Relaxed structures: VS2

In VS2, one V atom in 9 was replaced by Ti, Ga or Ag. All runs used one cell of 27 atoms, in which the atoms and the lattice relaxed.

Ti substituting for V in VS2 (P-3m1), 1 in 9, spin-polarized, relaxed in r2SCAN+D3(BJ):
{"group": "R-3m", "cell": {"a": 9.777, "c": 17.153}, "sites": [["S", "18h", 0.1064, 0.5532, 0.5842], ["S", "18h", 0.1107, 0.2213, 0.2495], ["S", "18h", 0.1109, 0.2217, 0.5838], ["Ti", "3a", 0, 0, 0], ["V", "6c", 0, 0, 0.3348], ["V", "18f", 0, 0.339, 0]]}

Ti substituting for V in VS2 (P-3m1), 1 in 9, spin-polarized, relaxed in rVV10:
{"group": "R-3m", "cell": {"a": 9.809, "c": 17.405}, "sites": [["S", "18h", 0.1058, 0.5529, 0.5837], ["S", "18h", 0.1108, 0.2215, 0.5832], ["S", "18h", 0.1108, 0.2215, 0.2487], ["Ti", "3a", 0, 0, 0], ["V", "6c", 0, 0, 0.3342], ["V", "18f", 0, 0.34, 0]]}

Ti substituting for V in VS2 (P-3m1), 1 in 9, spin-polarized, relaxed in HSE06+D3(BJ):
{"group": "R-3m", "cell": {"a": 9.708, "c": 16.547}, "sites": [["S", "18h", 0.107, 0.5535, 0.5817], ["S", "18h", 0.1108, 0.2216, 0.5818], ["S", "18h", 0.1109, 0.2217, 0.2479], ["Ti", "3a", 0, 0, 0], ["V", "6c", 0, 0, 0.3338], ["V", "18f", 0, 0.3367, 0]]}

Ga substituting for V in VS2 (P-3m1), 1 in 9, spin-polarized, relaxed in r2SCAN+D3(BJ):
{"group": "R-3m", "cell": {"a": 9.824, "c": 17.037}, "sites": [["Ga", "3a", 0, 0, 0], ["S", "18h", 0.1028, 0.5514, 0.5858], ["S", "18h", 0.1103, 0.2207, 0.2486], ["S", "18h", 0.1108, 0.2215, 0.5835], ["V", "6c", 0, 0, 0.3346], ["V", "18f", 0, 0.3418, 0]]}

Ga substituting for V in VS2 (P-3m1), 1 in 9, spin-polarized, relaxed in rVV10:
{"group": "R-3m", "cell": {"a": 9.906, "c": 17.181}, "sites": [["Ga", "3a", 0, 0, 0], ["S", "18h", 0.1005, 0.5503, 0.585], ["S", "18h", 0.1102, 0.2203, 0.248], ["S", "18h", 0.1106, 0.2211, 0.5828], ["V", "6c", 0, 0, 0.3342], ["V", "18f", 0, 0.3428, 0]]}

Ag substituting for V in VS2 (P-3m1), 1 in 9, spin-polarized, relaxed in r2SCAN+D3(BJ):
{"group": "R-3m", "cell": {"a": 9.903, "c": 16.723}, "sites": [["Ag", "3a", 0, 0, 0], ["S", "18h", 0.0936, 0.5468, 0.5848], ["S", "18h", 0.1096, 0.2192, 0.2469], ["S", "18h", 0.1107, 0.2213, 0.5827], ["V", "6c", 0, 0, 0.3359], ["V", "18f", 0, 0.3457, 0]]}

Ag substituting for V in VS2 (P-3m1), 1 in 9, spin-polarized, relaxed in rVV10:
{"group": "R-3m", "cell": {"a": 10.008, "c": 16.884}, "sites": [["Ag", "3a", 0, 0, 0], ["S", "18h", 0.0918, 0.5459, 0.5842], ["S", "18h", 0.1093, 0.2185, 0.2465], ["S", "18h", 0.1108, 0.2216, 0.5821], ["V", "6c", 0, 0, 0.3361], ["V", "18f", 0, 0.3463, 0]]}

Ag substituting for V in VS2 (P-3m1), 1 in 9, spin-polarized, relaxed in HSE06+D3(BJ):
{"group": "R-3m", "cell": {"a": 9.82, "c": 15.97}, "sites": [["Ag", "3a", 0, 0, 0], ["S", "18h", 0.0939, 0.5469, 0.5777], ["S", "18h", 0.1095, 0.2189, 0.2461], ["S", "18h", 0.1105, 0.5553, 0.2463], ["V", "6c", 0, 0, 0.3351], ["V", "18f", 0, 0.3379, 0]]}
